Ti12Hf3In (Imm2)

Ti12Hf3In was derived from Ti3In (P63/mmc) by replacing 75% of the In by Hf in an ordered pattern.

How was it computed?
The geometry is from r2SCAN (VASP, 450 eV cutoff) under symmetry constraints. Values from PBEsol (VASP) and the machine-learned potential PET-OMat-S follow a separate relaxation.

Computing times, on virtual CPUs of a shared AMD EPYC server
Method | k-points | One run
r2SCAN (VASP) | 7×7×7 | not given
r2SCAN (GPAW) | 7×7×7 | 30 min on 8 CPUs
PBEsol (VASP) | 7×7×7 | not given
SCAN+rVV10 (VASP) | 7×7×7 | not given
PET-OMat-S | n/a | under 1 s on 1 CPU
One run is the wall time to compute the 16-atom cell from scratch, at fixed geometry with those k-points, plus any analysis of its bands, orbitals and charges, which differs between methods.

The density of states is a broadened average over interpolated bands, and can be 20% or more from the value at the Fermi level itself. The k-mesh alone can make changes of about 3% in the density of states, so its trend here is hardly resolved.

Where are the atoms?
The crystal is orthorhombic (Imm2). Its primitive cell in extended XYZ format, in Å:
16
Lattice="5.9848 0 0 -2.9924 5.1987 4.7551 -2.9924 -5.1987 4.7551" pbc="T T T"
Ti 2.992 3.523 3.558
Ti 0 -1.676 3.575
Ti -2.992 -3.41 5.944
Ti 0 1.563 5.944
Ti 1.518 -0.873 5.944
Ti 1.426 -0.812 1.189
Ti -1.464 0.844 3.573
Ti -1.464 0.844 8.315
Ti 1.464 0.844 3.573
Ti -4.521 0.844 8.315
Ti -1.518 -0.873 5.944
Ti 4.559 -0.812 1.189
Hf 0 3.443 3.664
Hf 2.992 -1.756 3.469
Hf -2.992 1.783 5.944
In 0 -3.477 5.944

What does the calculation predict?
Formation energy (eV/atom): r2SCAN gives −0.014, PBEsol gives −0.009, PET-OMat-S gives 0.006
Volume per atom (Å³): r2SCAN gives 18.49, PBEsol gives 17.83, PET-OMat-S gives 18.63
Bulk modulus (GPa): PET-OMat-S gives 98
Density of states within 0.4 eV of E_F (states/eV per atom): r2SCAN gives 1.10, PBEsol gives 1.24

It has no band gap in r2SCAN, and the states at the Fermi level are mainly Ti d.

What is known of its stability?
At 0 K, PET-OMat-S finds no imaginary vibration in a supercell of 32 atoms. Its r2SCAN energy of mixing from Ti3In and Ti3Hf in the P63/mmc structure is +21 meV/atom.